Computed properties of Y3Cu4Si3Ge (Imm2)

This crystal was derived from Y3Cu4Si4 (Immm) by replacing 25% of the Si by Ge in an ordered pattern.

Method
We optimised the atoms and lattice with plane-wave r2SCAN in VASP, keeping the symmetry. For comparison we relaxed it with PBEsol (VASP) and the machine-learned potential SevenNet-0.

Computing times, on virtual CPUs of a shared AMD EPYC server
Method | k-points | One run
r2SCAN (VASP) | 8×8×8 | not given
r2SCAN (GPAW) | 8×8×8 | 20 min on 8 CPUs
PBEsol (VASP) | 8×8×8 | not given
SevenNet-0 | n/a | under 1 s on 1 CPU
One run is the wall time to compute the 11-atom cell from scratch, at fixed geometry with those k-points, plus any analysis of its bands, orbitals and charges, which differs between methods.

The density of states is a broadened average over interpolated bands, and can be 20% or more from the value at the Fermi level itself. The k-mesh alone can make changes of about 3% in the density of states, so its trend here is hardly resolved.

Structure
data_Y3Cu4Si3Ge
_symmetry_space_group_name_H-M 'Imm2'
_symmetry_Int_Tables_number 44
_cell_length_a 4.133
_cell_length_b 13.738
_cell_length_c 6.55
_cell_angle_alpha 90
_cell_angle_beta 90
_cell_angle_gamma 90
loop_
_atom_site_label
_atom_site_fract_x
_atom_site_fract_y
_atom_site_fract_z
Ge1 0.5 0 0.3113
Si1 0 0.5 0.1873
Si2 0 0.2161 0
Cu1 0 0.3259 0.6901
Cu2 0 0.3315 0.3112
Y1 0 0 0.998
Y2 0 0.1304 0.5004

Properties
Property | r2SCAN | PBEsol | SevenNet-0
Formation energy (eV/atom) | −0.693 | −0.704 | −0.659
Volume per atom (Å³) | 16.90 | 16.48 | 17.07
Bulk modulus (GPa) | n/a | n/a | 109
Density of states within 0.4 eV of E_F (states/eV per atom) | 0.22 | 0.24 | n/a

It has no band gap in r2SCAN, and the states at the Fermi level are mainly Y d and Cu d.

Stability
At 0 K, SevenNet-0 finds no imaginary vibration in a supercell of 44 atoms. Its r2SCAN energy of mixing from Y3Cu4Si4 and Y3Cu4Ge4 in the Immm structure is −3 meV/atom.